Relaxed structures: MgSiAs2

In MgSiAs2, one Mg atom in 16 was replaced by Nb or Pd. All runs used one cell of 64 atoms, in which the atoms and the lattice relaxed.

Nb substituting for Mg in MgSiAs2 (I-42d), 1 in 16, spin-polarized, relaxed in r2SCAN:
{"group": "I-4", "cell": {"a": 11.839, "c": 21.381}, "sites": [["As", "8g", 0.1062, 0.8745, 0.6881], ["As", "8g", 0.1067, 0.375, 0.1876], ["As", "8g", 0.1068, 0.8748, 0.1874], ["As", "8g", 0.1082, 0.3763, 0.6869], ["As", "8g", 0.1238, 0.1443, 0.0604], ["As", "8g", 0.124, 0.6441, 0.5628], ["As", "8g", 0.1246, 0.1422, 0.5631], ["As", "8g", 0.1255, 0.6426, 0.0624], ["Mg", "2b", 0, 0, 0.5], ["Mg", "4f", 0, 0.5, 0.5002], ["Mg", "8g", 0.0004, 0.2497, 0.3743], ["Mg", "8g", 0.0013, 0.2482, 0.8767], ["Mg", "8g", 0.2497, 0.2501, 0.7498], ["Nb", "2a", 0, 0, 0], ["Si", "2c", 0, 0.5, 0.25], ["Si", "2d", 0, 0.5, 0.75], ["Si", "4e", 0, 0, 0.2496], ["Si", "8g", 0.0008, 0.25, 0.6255], ["Si", "8g", 0.001, 0.7491, 0.125], ["Si", "8g", 0.2482, 0.7518, 0.5006]]}

Nb substituting for Mg in MgSiAs2 (I-42d), 1 in 16, spin-polarized, relaxed in PBEsol:
{"group": "I-4", "cell": {"a": 11.85, "c": 21.223}, "sites": [["As", "8g", 0.106, 0.8741, 0.6879], ["As", "8g", 0.1066, 0.3749, 0.1876], ["As", "8g", 0.1071, 0.8748, 0.188], ["As", "8g", 0.1091, 0.3774, 0.6865], ["As", "8g", 0.1213, 0.1437, 0.0595], ["As", "8g", 0.1239, 0.6439, 0.5627], ["As", "8g", 0.1251, 0.1428, 0.5631], ["As", "8g", 0.1255, 0.6426, 0.0626], ["Mg", "2b", 0, 0, 0.5], ["Mg", "4f", 0, 0.5, 0.5], ["Mg", "8g", 0.0005, 0.2496, 0.3742], ["Mg", "8g", 0.0018, 0.2466, 0.8775], ["Mg", "8g", 0.2494, 0.7497, 0.7504], ["Nb", "2a", 0, 0, 0], ["Si", "2c", 0, 0.5, 0.25], ["Si", "2d", 0, 0.5, 0.75], ["Si", "4e", 0, 0, 0.25], ["Si", "8g", 0.0012, 0.2506, 0.6255], ["Si", "8g", 0.0016, 0.7494, 0.1253], ["Si", "8g", 0.2485, 0.2486, 0.4991]]}

Nb substituting for Mg in MgSiAs2 (I-42d), 1 in 16, spin-polarized, relaxed in r2SCAN+D3(BJ):
{"group": "I-4", "cell": {"a": 11.792, "c": 21.208}, "sites": [["As", "8g", 0.1064, 0.8744, 0.6881], ["As", "8g", 0.1069, 0.375, 0.1876], ["As", "8g", 0.1071, 0.8748, 0.1873], ["As", "8g", 0.1086, 0.3764, 0.6869], ["As", "8g", 0.124, 0.6439, 0.5628], ["As", "8g", 0.124, 0.1444, 0.0605], ["As", "8g", 0.1245, 0.1419, 0.5631], ["As", "8g", 0.1255, 0.6422, 0.0623], ["Mg", "2b", 0, 0, 0.5], ["Mg", "4f", 0, 0.5, 0.5003], ["Mg", "8g", 0.0005, 0.2497, 0.3743], ["Mg", "8g", 0.0013, 0.2481, 0.8768], ["Mg", "8g", 0.2496, 0.2501, 0.7498], ["Nb", "2a", 0, 0, 0], ["Si", "2c", 0, 0.5, 0.25], ["Si", "2d", 0, 0.5, 0.75], ["Si", "4e", 0, 0, 0.2496], ["Si", "8g", 0.0008, 0.25, 0.6255], ["Si", "8g", 0.001, 0.749, 0.125], ["Si", "8g", 0.248, 0.7519, 0.5006]]}

Pd substituting for Mg in MgSiAs2 (I-42d), 1 in 16, relaxed in r2SCAN:
{"group": "I-4", "cell": {"a": 11.858, "c": 21.139}, "sites": [["As", "8g", 0.1049, 0.8746, 0.6885], ["As", "8g", 0.1054, 0.3719, 0.1871], ["As", "8g", 0.1066, 0.8751, 0.1858], ["As", "8g", 0.1105, 0.3772, 0.6868], ["As", "8g", 0.1215, 0.1413, 0.0538], ["As", "8g", 0.1228, 0.6446, 0.5637], ["As", "8g", 0.1259, 0.1421, 0.5636], ["As", "8g", 0.1269, 0.641, 0.0625], ["Mg", "2b", 0, 0, 0.5], ["Mg", "4f", 0, 0.5, 0.5006], ["Mg", "8g", 0, 0.7499, 0.3727], ["Mg", "8g", 0.0001, 0.2451, 0.8796], ["Mg", "8g", 0.2494, 0.2498, 0.751], ["Pd", "2a", 0, 0, 0], ["Si", "2c", 0, 0.5, 0.25], ["Si", "2d", 0, 0.5, 0.75], ["Si", "4e", 0, 0, 0.2483], ["Si", "8g", 0.001, 0.7517, 0.1215], ["Si", "8g", 0.0024, 0.2502, 0.6262], ["Si", "8g", 0.2466, 0.7518, 0.5015]]}

Pd substituting for Mg in MgSiAs2 (I-42d), 1 in 16, relaxed in PBEsol:
{"group": "I-4", "cell": {"a": 11.883, "c": 20.942}, "sites": [["As", "8g", 0.1045, 0.8744, 0.6886], ["As", "8g", 0.1049, 0.3714, 0.1871], ["As", "8g", 0.1068, 0.875, 0.1859], ["As", "8g", 0.1111, 0.3779, 0.6866], ["As", "8g", 0.1201, 0.1405, 0.0532], ["As", "8g", 0.1228, 0.6445, 0.5638], ["As", "8g", 0.1265, 0.142, 0.5639], ["As", "8g", 0.1273, 0.6408, 0.0624], ["Mg", "2b", 0, 0, 0.5], ["Mg", "4f", 0, 0.5, 0.5007], ["Mg", "8g", 0.0001, 0.2442, 0.8802], ["Mg", "8g", 0.0001, 0.2502, 0.3719], ["Mg", "8g", 0.2493, 0.2499, 0.751], ["Pd", "2a", 0, 0, 0], ["Si", "2c", 0, 0.5, 0.25], ["Si", "2d", 0, 0.5, 0.75], ["Si", "4e", 0, 0, 0.2481], ["Si", "8g", 0.0013, 0.7519, 0.1212], ["Si", "8g", 0.0028, 0.2505, 0.6264], ["Si", "8g", 0.2467, 0.7514, 0.5014]]}

Pd substituting for Mg in MgSiAs2 (I-42d), 1 in 16, relaxed in r2SCAN+D3(BJ):
{"group": "I-4", "cell": {"a": 11.813, "c": 20.955}, "sites": [["As", "8g", 0.1051, 0.8746, 0.6886], ["As", "8g", 0.1055, 0.3718, 0.1871], ["As", "8g", 0.1069, 0.8752, 0.1857], ["As", "8g", 0.111, 0.3774, 0.6868], ["As", "8g", 0.1216, 0.1414, 0.0538], ["As", "8g", 0.1228, 0.6443, 0.5638], ["As", "8g", 0.126, 0.1417, 0.5637], ["As", "8g", 0.127, 0.6406, 0.0625], ["Mg", "2b", 0, 0, 0.5], ["Mg", "4f", 0, 0.5, 0.5007], ["Mg", "8g", 0, 0.7499, 0.3725], ["Mg", "8g", 0.0001, 0.755, 0.8798], ["Mg", "8g", 0.2494, 0.2497, 0.7511], ["Pd", "2a", 0, 0, 0], ["Si", "2c", 0, 0.5, 0.25], ["Si", "2d", 0, 0.5, 0.75], ["Si", "4e", 0, 0, 0.2482], ["Si", "8g", 0.001, 0.7516, 0.1214], ["Si", "8g", 0.0026, 0.2503, 0.6263], ["Si", "8g", 0.2463, 0.7519, 0.5015]]}
